Al7InP8 (P-3m1)

Al7InP8 was built from AlP (P63/mmc) by replacing 12.5% of the Al by In in an ordered pattern.

r2SCAN: meta-GGA DFT (VASP), gave the structure
PET-OMat-S: machine-learned potential, relaxed for itself

Computing times, on virtual CPUs of a shared Intel Xeon server
Method | k-points | One run
r2SCAN (VASP) | 6×5×5 | 2.6 min on 2 CPUs
HSE06 (VASP) | 6×6×6 | 24 min on 16 CPUs
PET-OMat-S | n/a | under 1 s on 1 CPU
One run is the wall time to compute the 16-atom cell from scratch, at fixed geometry with those k-points, plus any analysis of its bands, orbitals and charges, which differs between methods. HSE06 (VASP) takes its exact exchange from every second k-point along each axis.

The formation energy's elemental references include orthorhombic P. The density of states is a broadened average over interpolated bands, and can be 20% or more from the value at the Fermi level itself.

Method | Formation energy (eV/atom) | Volume per atom (Å³) | Bulk modulus (GPa) | Density of states within 0.4 eV of E_F (states/eV per atom)
r2SCAN | −0.349 | 16.63 | n/a | 0.18
PET-OMat-S | −0.278 | 16.91 | 93 | n/a

It has no band gap in r2SCAN, and the states at the Fermi level are mainly P p. It has none in HSE06 either.

At 0 K, PET-OMat-S finds no imaginary vibration in a supercell of 32 atoms. Its r2SCAN energy of mixing from AlP and InP in the P63/mmc structure is +36 meV/atom.

{"space_group": "P-3m1 (No. 164)", "abc_angstrom": [7.251, 7.251, 5.842], "angles": [90, 90, 120], "sites": [["In", "1a", 0, 0, 0], ["Al", "3e", 0, 0.5, 0], ["Al", "1b", 0, 0, 0.5], ["Al", "3f", 0, 0.5, 0.5], ["P", "6i", 0.172, 0.3439, 0.263], ["P", "2d", 0.6667, 0.3333, 0.2401]]}